Relaxed structures: Ni8In3Bi

Hydrostatic pressure was applied to Ni8In3Bi. The atoms and the lattice relaxed at each pressure.

Ni8In3Bi (P-6m2), at 1.5 GPa, relaxed in PBE (VASP):
{"group": "P-6m2", "cell": {"a": 4.334, "c": 10.58}, "sites": [["Bi", "1e", "2/3", "1/3", 0], ["In", "1f", "2/3", "1/3", 0.5], ["In", "2h", "1/3", "2/3", 0.255], ["Ni", "1c", "1/3", "2/3", 0], ["Ni", "1d", "1/3", "2/3", 0.5], ["Ni", "2g", 0, 0, 0.132], ["Ni", "2g", 0, 0, 0.3772], ["Ni", "2i", "2/3", "1/3", 0.2517]]}

Ni8In3Bi (P-6m2), at 3 GPa, relaxed in PBE (VASP):
{"group": "P-6m2", "cell": {"a": 4.32, "c": 10.538}, "sites": [["Bi", "1e", "2/3", "1/3", 0], ["In", "1f", "2/3", "1/3", 0.5], ["In", "2h", "1/3", "2/3", 0.255], ["Ni", "1c", "1/3", "2/3", 0], ["Ni", "1d", "1/3", "2/3", 0.5], ["Ni", "2g", 0, 0, 0.1317], ["Ni", "2g", 0, 0, 0.3772], ["Ni", "2i", "2/3", "1/3", 0.2516]]}

Ni8In3Bi (P-6m2), at 6 GPa, relaxed in PBE (VASP):
{"group": "P-6m2", "cell": {"a": 4.293, "c": 10.46}, "sites": [["Bi", "1e", "2/3", "1/3", 0], ["In", "1f", "2/3", "1/3", 0.5], ["In", "2h", "1/3", "2/3", 0.2548], ["Ni", "1c", "1/3", "2/3", 0], ["Ni", "1d", "1/3", "2/3", 0.5], ["Ni", "2g", 0, 0, 0.1312], ["Ni", "2g", 0, 0, 0.3771], ["Ni", "2i", "2/3", "1/3", 0.2517]]}
